Relaxed structures: Mo4STe7

Shear strain was applied to Mo4STe7 between [100] and [001]. The strain is the decrease of the right angle between them, in hundredths of a radian. Indices refer to the conventional cell of the ordered crystal (Pm). On the hexagonal axes of the simpler crystal in which S and Te aren't told apart, [001] is of the type <0001> and [100] is of the type <10-10>. Only the atoms relaxed in the strained cells.

Mo4STe7 (Pm), relaxed in rev-vdW-DF2 (VASP):
{"group": "Pm", "cell": {"a": 6.031, "b": 3.486, "c": 13.982, "beta": 90.09}, "sites": [["Mo", "1a", 0.3335, 0, 0.7508], ["Mo", "1a", 0.6541, 0, 0.2433], ["Mo", "1b", 0.177, 0.5, 0.2435], ["Mo", "1b", 0.8349, 0.5, 0.7518], ["S", "1a", 0.3314, 0, 0.14], ["Te", "1a", 0.3312, 0, 0.3796], ["Te", "1a", 0.6664, 0, 0.8823], ["Te", "1a", 0.668, 0, 0.6203], ["Te", "1b", 0.1663, 0.5, 0.62], ["Te", "1b", 0.17, 0.5, 0.883], ["Te", "1b", 0.833, 0.5, 0.1136], ["Te", "1b", 0.8341, 0.5, 0.3718]]}

Mo4STe7 (Pm), +1.2% shear strain between [100] and [001], relaxed in rev-vdW-DF2 (VASP):
{"group": "Pm", "cell": {"a": 6.031, "b": 3.486, "c": 13.983, "beta": 90.59}, "sites": [["Mo", "1a", 0.3329, 0, 0.2493], ["Mo", "1a", 0.6551, 0, 0.7566], ["Mo", "1b", 0.1782, 0.5, 0.7566], ["Mo", "1b", 0.8337, 0.5, 0.2481], ["S", "1a", 0.3354, 0, 0.8601], ["Te", "1a", 0.3288, 0, 0.6204], ["Te", "1a", 0.662, 0, 0.1175], ["Te", "1a", 0.6705, 0, 0.3797], ["Te", "1b", 0.1658, 0.5, 0.1172], ["Te", "1b", 0.1687, 0.5, 0.3799], ["Te", "1b", 0.832, 0.5, 0.6282], ["Te", "1b", 0.8371, 0.5, 0.8863]]}

Mo4STe7 (Pm), +2.4% shear strain between [100] and [001], relaxed in rev-vdW-DF2 (VASP):
{"group": "Pm", "cell": {"a": 6.031, "b": 3.486, "c": 13.983, "beta": 91.28}, "sites": [["Mo", "1a", 0.3331, 0, 0.2495], ["Mo", "1a", 0.6553, 0, 0.7564], ["Mo", "1b", 0.1785, 0.5, 0.7565], ["Mo", "1b", 0.8333, 0.5, 0.2482], ["S", "1a", 0.3385, 0, 0.86], ["Te", "1a", 0.3255, 0, 0.6202], ["Te", "1a", 0.6584, 0, 0.1174], ["Te", "1a", 0.6738, 0, 0.3799], ["Te", "1b", 0.1624, 0.5, 0.1176], ["Te", "1b", 0.1718, 0.5, 0.38], ["Te", "1b", 0.8291, 0.5, 0.6281], ["Te", "1b", 0.8404, 0.5, 0.8861]]}

Mo4STe7 (Pm), +3.6% shear strain between [100] and [001], relaxed in rev-vdW-DF2 (VASP):
{"group": "Pm", "cell": {"a": 6.032, "b": 3.486, "c": 13.984, "beta": 91.97}, "sites": [["Mo", "1a", 0.3341, 0, 0.2494], ["Mo", "1a", 0.6546, 0, 0.7564], ["Mo", "1b", 0.1779, 0.5, 0.7567], ["Mo", "1b", 0.8338, 0.5, 0.2481], ["S", "1a", 0.3407, 0, 0.8602], ["Te", "1a", 0.3212, 0, 0.6203], ["Te", "1a", 0.6557, 0, 0.1171], ["Te", "1a", 0.6781, 0, 0.3799], ["Te", "1b", 0.16, 0.5, 0.1177], ["Te", "1b", 0.176, 0.5, 0.3799], ["Te", "1b", 0.8252, 0.5, 0.6281], ["Te", "1b", 0.8428, 0.5, 0.8862]]}
